CdPb3SSeTe2 (Fmmm)

CdPb3SSeTe2 was derived from Pb4SSeTe2 (Pmmm; itself made from Pb2STe by substitution) by replacing 25% of the Pb by Cd in an ordered pattern.

r2SCAN: meta-GGA DFT (VASP), gave the structure
HSE06: hybrid DFT (VASP), at the r2SCAN geometry
PBEsol: plane-wave DFT (VASP), relaxed for itself

Computing times, on virtual CPUs of a shared Intel Xeon server
Method | k-points | One run
r2SCAN (VASP) | 5×5×5 | not given
r2SCAN (GPAW) | 5×5×5 | 51 min on 8 CPUs
PBEsol (VASP) | 5×5×5 | not given
MVS (VASP) | 5×5×5 | not given
HSE06 (VASP) | 3×3×3 | not given
One run is the wall time to compute the 16-atom cell from scratch, at fixed geometry with those k-points, plus any analysis of its bands, orbitals and charges, which differs between methods.

Spin-orbit coupling is left out of the properties listed below, though the crystal holds Pb and Te. The formation energy's elemental references include the S8 molecule.

Property | r2SCAN | HSE06 | PBEsol
Band gap (eV) | 0.52 | 0.74 | 0.08
Formation energy (eV/atom) | −0.535 | n/a | −0.386
Volume per atom (Å³) | 31.40 | n/a | 30.09
Harmonic-mean electron mass (m_e) | 0.195 | n/a | n/a
Harmonic-mean hole mass (m_e) | 0.12 | n/a | n/a

In r2SCAN the gap is indirect; the valence edge is mainly Pb s, Te p and Se p; the conduction edge is mainly Cd s and Pb p.

At 0 K, the machine-learned potential PET-OMAD-S finds a vibration that is very soft or unstable.

data_CdPb3SSeTe2
_symmetry_space_group_name_H-M 'Fmmm'
_symmetry_Int_Tables_number 69
_cell_length_a 9.116
_cell_length_b 11.956
_cell_length_c 18.438
_cell_angle_alpha 90
_cell_angle_beta 90
_cell_angle_gamma 90
loop_
_atom_site_label
_atom_site_fract_x
_atom_site_fract_y
_atom_site_fract_z
S1 0.25 0 0.25
Se1 0.2803 0 0
Te1 0 0.2244 0.1248
Pb1 0.25 0.25 0
Cd1 0 0 0.1754
Pb2 0 0 0.3867
Pb3 0.25 0.25 0.25

Cd has 2 S at 2.66 and 2 Te at 2.84 Å.